Ta3CB2 (Amm2)

Ta3CB2 was modelled from Ta3CN2 (Amm2; itself made from TaN by substitution) by replacing N by B.

How was it computed?
The geometry is from r2SCAN (VASP, 520 eV cutoff) under symmetry constraints. Values from PBEsol (VASP) and the machine-learned potential MACE-MPA-0 follow a separate relaxation.

Computing times, on virtual CPUs of a shared Intel Xeon server
Method | k-points | One run
r2SCAN (VASP) | 5×7×7 | 4.8 min on 2 CPUs
PBEsol (VASP) | 5×7×7 | 3.1 min on 1 CPU
r2SCAN+rVV10 (VASP) | 5×7×7 | 4.3 min on 2 CPUs
MACE-MPA-0 | n/a | under 1 s on 1 CPU
One run is the wall time to compute the 12-atom cell from scratch, at fixed geometry with those k-points, plus any analysis of its bands, orbitals and charges, which differs between methods.

An atom moved by 1.2 Å as the cell relaxed, so its bonds may not be those that it was built with. The cell's proportions changed by 31% as it relaxed. The formation energy's elemental references include diamond-cubic C. The density of states is a broadened average over interpolated bands, and can be 20% or more from the value at the Fermi level itself.

What does the calculation predict?
Property | r2SCAN | PBEsol | MACE-MPA-0
Formation energy (eV/atom) | −0.403 | −0.375 | −0.336
Volume per atom (Å³) | 12.05 | 11.84 | 11.90
Bulk modulus (GPa) | n/a | n/a | 215
Density of states within 0.4 eV of E_F (states/eV per atom) | 0.36 | 0.40 | n/a

It has no band gap in r2SCAN, and the states at the Fermi level are mainly Ta d.

What is known of its stability?
At 0 K, MACE-MPA-0 finds no imaginary vibration in a supercell of 48 atoms.

Where are the atoms?
data_Ta3CB2
_symmetry_space_group_name_H-M 'Amm2'
_symmetry_Int_Tables_number 38
_cell_length_a 6.593
_cell_length_b 7.745
_cell_length_c 5.661
_cell_angle_alpha 90
_cell_angle_beta 90
_cell_angle_gamma 90
loop_
_atom_site_label
_atom_site_fract_x
_atom_site_fract_y
_atom_site_fract_z
C1 0.5 0.1887 0.2703
B1 0 0.1957 0.2739
B2 0 0 0.4028
B3 0.5 0 0.3879
Ta1 0 0 0.9276
Ta2 0.2535 0.3178 0.0564
Ta3 0.5 0 0.9677